Relaxed structures: SnSi4Ge5

Shear strain was applied to SnSi4Ge5 between [001] and [100]. The strain is the decrease of the right angle between them, in hundredths of a radian. Indices refer to the conventional cell of the ordered crystal (Imm2). On the cubic axes of the simpler crystal in which Si and Sn aren't told apart, [001] is of the type <100> and [100] is of the type <110>. Only the atoms relaxed in the strained cells.

SnSi4Ge5 (Imm2), +1.5% shear strain between [001] and [100], relaxed in PBE (VASP):
{"group": "Cm", "cell": {"a": 6.945, "b": 20.198, "c": 4.036, "beta": 124.67}, "sites": [["Ge", "2a", 0.2105, 0.5, 0.2113], ["Ge", "4b", 0.2584, 0.3003, 0.2596], ["Ge", "4b", 0.2603, 0.1089, 0.2621], ["Si", "4b", 0.0019, 0.2038, 0.001], ["Si", "4b", 0.4993, 0.1038, 0.9985], ["Sn", "2a", 0.4994, 0.5, 0.9963]]}

SnSi4Ge5 (Imm2), +3% shear strain between [001] and [100], relaxed in PBE (VASP):
{"group": "Cm", "cell": {"a": 6.895, "b": 20.198, "c": 4.036, "beta": 124.09}, "sites": [["Ge", "2a", 0.2105, 0.5, 0.2119], ["Ge", "4b", 0.2584, 0.3003, 0.2607], ["Ge", "4b", 0.2602, 0.1089, 0.2638], ["Si", "4b", 0.002, 0.2038, 0.0001], ["Si", "4b", 0.4994, 0.1038, 0.9978], ["Sn", "2a", 0.4995, 0.5, 0.9931]]}

SnSi4Ge5 (Imm2), +4.5% shear strain between [001] and [100], relaxed in PBE (VASP):
{"group": "Cm", "cell": {"a": 6.846, "b": 20.198, "c": 4.037, "beta": 123.51}, "sites": [["Ge", "2a", 0.2104, 0.5, 0.2124], ["Ge", "4b", 0.2583, 0.3003, 0.2619], ["Ge", "4b", 0.2601, 0.1089, 0.2655], ["Si", "4b", 0.0022, 0.2038, 0.9993], ["Si", "4b", 0.4995, 0.1038, 0.9971], ["Sn", "2a", 0.4997, 0.5, 0.99]]}
